Relaxed structures: TiWS2Te2

In TiWS2Te2, every Ti atom was replaced by V, Nb, Sn or Hf. Each began in the structure of TiWS2Te2, and the atoms and the lattice relaxed within its symmetry.

TiWS2Te2 (P-6m2), spin-polarized, relaxed in LDA (VASP):
{"group": "P-6m2", "cell": {"a": 3.374, "c": 12.444}, "sites": [["S", "2h", "1/3", "2/3", 0.1174], ["Te", "2g", 0, 0, 0.3504], ["Ti", "1a", 0, 0, 0], ["W", "1d", "1/3", "2/3", 0.5]]}

VWS2Te2 (P-6m2), spin-polarized, relaxed in r2SCAN+rVV10 (our DFT code):
{"group": "P-6m2", "cell": {"a": 3.372, "c": 13.067}, "sites": [["S", "2h", "1/3", "2/3", 0.1098], ["Te", "2g", 0, 0, 0.3563], ["V", "1a", 0, 0, 0], ["W", "1d", "1/3", "2/3", 0.5]]}

VWS2Te2 (P-6m2), spin-polarized, relaxed in rVV10 (our DFT code):
{"group": "P-6m2", "cell": {"a": 3.398, "c": 13.08}, "sites": [["S", "2h", "1/3", "2/3", 0.1107], ["Te", "2g", 0, 0, 0.3527], ["V", "1a", 0, 0, 0], ["W", "1d", "1/3", "2/3", 0.5]]}

NbWS2Te2 (P-6m2), relaxed in r2SCAN+rVV10 (our DFT code):
{"group": "P-6m2", "cell": {"a": 3.427, "c": 13.179}, "sites": [["Nb", "1a", 0, 0, 0], ["S", "2h", "1/3", "2/3", 0.1158], ["Te", "2g", 0, 0, 0.3595], ["W", "1d", "1/3", "2/3", 0.5]]}

NbWS2Te2 (P-6m2), relaxed in rVV10 (our DFT code):
{"group": "P-6m2", "cell": {"a": 3.472, "c": 13.185}, "sites": [["Nb", "1a", 0, 0, 0], ["S", "2h", "1/3", "2/3", 0.1171], ["Te", "2g", 0, 0, 0.3566], ["W", "1d", "1/3", "2/3", 0.5]]}

SnWS2Te2 (P-6m2), unstable to distortion according to a learned potential, relaxed in r2SCAN+rVV10 (our DFT code):
{"group": "P-6m2", "cell": {"a": 3.562, "c": 13.103}, "sites": [["S", "2h", "1/3", "2/3", 0.1228], ["Sn", "1a", 0, 0, 0], ["Te", "2g", 0, 0, 0.3632], ["W", "1d", "1/3", "2/3", 0.5]]}

SnWS2Te2 (P-6m2), unstable to distortion according to a learned potential, relaxed in rVV10 (our DFT code):
{"group": "P-6m2", "cell": {"a": 3.638, "c": 12.964}, "sites": [["S", "2h", "1/3", "2/3", 0.1268], ["Sn", "1a", 0, 0, 0], ["Te", "2g", 0, 0, 0.3599], ["W", "1d", "1/3", "2/3", 0.5]]}

HfWS2Te2 (P-6m2), relaxed in rVV10 (our DFT code):
{"group": "P-6m2", "cell": {"a": 3.575, "c": 13.191}, "sites": [["Hf", "1a", 0, 0, 0], ["S", "2h", "1/3", "2/3", 0.1192], ["Te", "2g", 0, 0, 0.3603], ["W", "1d", "1/3", "2/3", 0.5]]}

HfWS2Te2 (P-6m2), relaxed in LDA (VASP):
{"group": "P-6m2", "cell": {"a": 3.473, "c": 12.615}, "sites": [["Hf", "1a", 0, 0, 0], ["S", "2h", "1/3", "2/3", 0.1227], ["Te", "2g", 0, 0, 0.3565], ["W", "1d", "1/3", "2/3", 0.5]]}

NbWS2Te2 (P-6m2), held on the lattice of TiWS2Te2, relaxed in r2SCAN+rVV10 (our DFT code):
{"group": "P-6m2", "cell": {"a": 3.439, "c": 13.063}, "sites": [["Nb", "1a", 0, 0, 0], ["S", "2h", "1/3", "2/3", 0.1165], ["Te", "2g", 0, 0, 0.3588], ["W", "1d", "1/3", "2/3", 0.5]]}

NbWS2Te2 (P-6m2), held on the lattice of TiWS2Te2, relaxed in rVV10 (our DFT code):
{"group": "P-6m2", "cell": {"a": 3.492, "c": 12.905}, "sites": [["Nb", "1a", 0, 0, 0], ["S", "2h", "1/3", "2/3", 0.1188], ["Te", "2g", 0, 0, 0.3547], ["W", "1d", "1/3", "2/3", 0.5]]}
